Relaxed structures: GdTaO4

Biaxial strain was applied to GdTaO4 in the (001) plane. Positive strain is tensile. The atoms and the rest of the lattice relaxed, so that the only stress is the imposed one.

GdTaO4 (P2/c), spin-polarized, relaxed in r2SCAN0:
{"group": "P2/c", "cell": {"a": 5.153, "b": 5.495, "c": 5.335, "beta": 96.65}, "sites": [["Gd", "2e", 0, 0.2337, 0.75], ["O", "4g", 0.254, 0.0889, 0.1048], ["O", "4g", 0.2726, 0.4371, 0.4931], ["Ta", "2f", 0.5, 0.3093, 0.25]]}

GdTaO4 (P2/c), -2% biaxial strain in the (001) plane, spin-polarized, relaxed in PBEsol:
{"group": "P2/c", "cell": {"a": 5.046, "b": 5.364, "c": 5.407, "beta": 96.58}, "sites": [["Gd", "2e", 0, 0.2356, 0.75], ["O", "4g", 0.2539, 0.0777, 0.0992], ["O", "4g", 0.2652, 0.4418, 0.4835], ["Ta", "2f", 0.5, 0.3055, 0.25]]}

GdTaO4 (P2/c), -2% biaxial strain in the (001) plane, spin-polarized, relaxed in r2SCAN:
{"group": "P2/c", "cell": {"a": 5.063, "b": 5.404, "c": 5.433, "beta": 96.32}, "sites": [["Gd", "2e", 0, 0.2356, 0.75], ["O", "4g", 0.2551, 0.0805, 0.0998], ["O", "4g", 0.2663, 0.4403, 0.4833], ["Ta", "2f", 0.5, 0.305, 0.25]]}

GdTaO4 (P2/c), -2% biaxial strain in the (001) plane, spin-polarized, relaxed in r2SCAN0:
{"group": "P2/c", "cell": {"a": 5.05, "b": 5.385, "c": 5.41, "beta": 96.35}, "sites": [["Gd", "2e", 0, 0.2351, 0.75], ["O", "4g", 0.2555, 0.0818, 0.1007], ["O", "4g", 0.2676, 0.4402, 0.4845], ["Ta", "2f", 0.5, 0.3059, 0.25]]}

GdTaO4 (P2/c), -2% biaxial strain in the (001) plane, spin-polarized, relaxed in HSE06:
{"group": "P2/c", "cell": {"a": 5.065, "b": 5.42, "c": 5.424, "beta": 96.51}, "sites": [["Gd", "2e", 0, 0.2342, 0.75], ["O", "4g", 0.2543, 0.0836, 0.102], ["O", "4g", 0.2679, 0.4395, 0.4865], ["Ta", "2f", 0.5, 0.3077, 0.25]]}

GdTaO4 (P2/c), -1% biaxial strain in the (001) plane, spin-polarized, relaxed in PBEsol:
{"group": "P2/c", "cell": {"a": 5.097, "b": 5.419, "c": 5.369, "beta": 96.78}, "sites": [["Gd", "2e", 0, 0.2351, 0.75], ["O", "4g", 0.2529, 0.0811, 0.1017], ["O", "4g", 0.2675, 0.4405, 0.4872], ["Ta", "2f", 0.5, 0.3072, 0.25]]}

GdTaO4 (P2/c), -1% biaxial strain in the (001) plane, spin-polarized, relaxed in r2SCAN:
{"group": "P2/c", "cell": {"a": 5.115, "b": 5.459, "c": 5.394, "beta": 96.53}, "sites": [["Gd", "2e", 0, 0.2349, 0.75], ["O", "4g", 0.2542, 0.084, 0.1021], ["O", "4g", 0.2687, 0.4388, 0.4876], ["Ta", "2f", 0.5, 0.307, 0.25]]}

GdTaO4 (P2/c), -1% biaxial strain in the (001) plane, spin-polarized, relaxed in r2SCAN0:
{"group": "P2/c", "cell": {"a": 5.101, "b": 5.44, "c": 5.372, "beta": 96.53}, "sites": [["Gd", "2e", 0, 0.2344, 0.75], ["O", "4g", 0.2547, 0.0853, 0.1029], ["O", "4g", 0.27, 0.4388, 0.4888], ["Ta", "2f", 0.5, 0.3078, 0.25]]}

GdTaO4 (P2/c), -1% biaxial strain in the (001) plane, spin-polarized, relaxed in HSE06:
{"group": "P2/c", "cell": {"a": 5.117, "b": 5.475, "c": 5.386, "beta": 96.65}, "sites": [["Gd", "2e", 0, 0.2334, 0.75], ["O", "4g", 0.2535, 0.0873, 0.104], ["O", "4g", 0.2705, 0.4378, 0.491], ["Ta", "2f", 0.5, 0.3094, 0.25]]}

GdTaO4 (P2/c), +1% biaxial strain in the (001) plane, spin-polarized, relaxed in PBEsol:
{"group": "P2/c", "cell": {"a": 5.2, "b": 5.528, "c": 5.294, "beta": 97.03}, "sites": [["Gd", "2e", 0, 0.2338, 0.75], ["O", "4g", 0.2514, 0.0884, 0.1053], ["O", "4g", 0.2725, 0.4369, 0.4958], ["Ta", "2f", 0.5, 0.3102, 0.25]]}

GdTaO4 (P2/c), +1% biaxial strain in the (001) plane, spin-polarized, relaxed in r2SCAN:
{"group": "P2/c", "cell": {"a": 5.218, "b": 5.569, "c": 5.318, "beta": 96.75}, "sites": [["Gd", "2e", 0, 0.2335, 0.75], ["O", "4g", 0.2529, 0.0914, 0.1054], ["O", "4g", 0.274, 0.435, 0.4967], ["Ta", "2f", 0.5, 0.3101, 0.25]]}

GdTaO4 (P2/c), +1% biaxial strain in the (001) plane, spin-polarized, relaxed in r2SCAN0:
{"group": "P2/c", "cell": {"a": 5.204, "b": 5.549, "c": 5.299, "beta": 96.71}, "sites": [["Gd", "2e", 0, 0.233, 0.75], ["O", "4g", 0.2535, 0.0927, 0.1062], ["O", "4g", 0.2753, 0.435, 0.4977], ["Ta", "2f", 0.5, 0.3107, 0.25]]}

GdTaO4 (P2/c), +1% biaxial strain in the (001) plane, spin-polarized, relaxed in HSE06:
{"group": "P2/c", "cell": {"a": 5.22, "b": 5.586, "c": 5.313, "beta": 96.77}, "sites": [["Gd", "2e", 0, 0.2319, 0.75], ["O", "4g", 0.2524, 0.0949, 0.1067], ["O", "4g", 0.2762, 0.4333, 0.5005], ["Ta", "2f", 0.5, 0.3122, 0.25]]}

GdTaO4 (P2/c), +2% biaxial strain in the (001) plane, spin-polarized, relaxed in PBEsol:
{"group": "P2/c", "cell": {"a": 5.252, "b": 5.583, "c": 5.258, "beta": 97.04}, "sites": [["Gd", "2e", 0, 0.2331, 0.75], ["O", "4g", 0.251, 0.0921, 0.1063], ["O", "4g", 0.2754, 0.4345, 0.5004], ["Ta", "2f", 0.5, 0.3112, 0.25]]}

GdTaO4 (P2/c), +2% biaxial strain in the (001) plane, spin-polarized, relaxed in r2SCAN:
{"group": "P2/c", "cell": {"a": 5.27, "b": 5.625, "c": 5.282, "beta": 96.74}, "sites": [["Gd", "2e", 0, 0.2327, 0.75], ["O", "4g", 0.2526, 0.0952, 0.1064], ["O", "4g", 0.277, 0.4325, 0.5017], ["Ta", "2f", 0.5, 0.3113, 0.25]]}

GdTaO4 (P2/c), +2% biaxial strain in the (001) plane, spin-polarized, relaxed in r2SCAN0:
{"group": "P2/c", "cell": {"a": 5.256, "b": 5.604, "c": 5.263, "beta": 96.69}, "sites": [["Gd", "2e", 0, 0.2321, 0.75], ["O", "4g", 0.2531, 0.0965, 0.1073], ["O", "4g", 0.2783, 0.4325, 0.5027], ["Ta", "2f", 0.5, 0.3119, 0.25]]}

GdTaO4 (P2/c), +2% biaxial strain in the (001) plane, spin-polarized, relaxed in HSE06:
{"group": "P2/c", "cell": {"a": 5.272, "b": 5.641, "c": 5.277, "beta": 96.67}, "sites": [["Gd", "2e", 0, 0.2307, 0.75], ["O", "4g", 0.2521, 0.099, 0.1076], ["O", "4g", 0.2795, 0.4303, 0.5061], ["Ta", "2f", 0.5, 0.3134, 0.25]]}

GdTaO4 (P2/c), +2% biaxial strain in the (001) plane, other dimensions held, spin-polarized, relaxed in PBEsol:
{"group": "P2/c", "cell": {"a": 5.252, "b": 5.583, "c": 5.333, "beta": 97.09}, "sites": [["Gd", "2e", 0, 0.2319, 0.75], ["O", "4g", 0.2506, 0.0939, 0.1075], ["O", "4g", 0.2757, 0.4337, 0.5], ["Ta", "2f", 0.5, 0.3129, 0.25]]}

GdTaO4 (P2/c), +2% biaxial strain in the (001) plane, other dimensions held, spin-polarized, relaxed in r2SCAN:
{"group": "P2/c", "cell": {"a": 5.27, "b": 5.625, "c": 5.357, "beta": 96.82}, "sites": [["Gd", "2e", 0, 0.2317, 0.75], ["O", "4g", 0.2522, 0.0968, 0.1073], ["O", "4g", 0.2772, 0.4316, 0.5011], ["Ta", "2f", 0.5, 0.3128, 0.25]]}

GdTaO4 (P2/c), +2% biaxial strain in the (001) plane, other dimensions held, spin-polarized, relaxed in r2SCAN0:
{"group": "P2/c", "cell": {"a": 5.256, "b": 5.604, "c": 5.337, "beta": 96.79}, "sites": [["Gd", "2e", 0, 0.231, 0.75], ["O", "4g", 0.2527, 0.0981, 0.1082], ["O", "4g", 0.2786, 0.4316, 0.5021], ["Ta", "2f", 0.5, 0.3135, 0.25]]}

GdTaO4 (P2/c), +2% biaxial strain in the (001) plane, other dimensions held, spin-polarized, relaxed in HSE06:
{"group": "P2/c", "cell": {"a": 5.272, "b": 5.641, "c": 5.351, "beta": 96.89}, "sites": [["Gd", "2e", 0, 0.2295, 0.75], ["O", "4g", 0.2516, 0.1007, 0.1086], ["O", "4g", 0.2799, 0.4293, 0.5057], ["Ta", "2f", 0.5, 0.3152, 0.25]]}
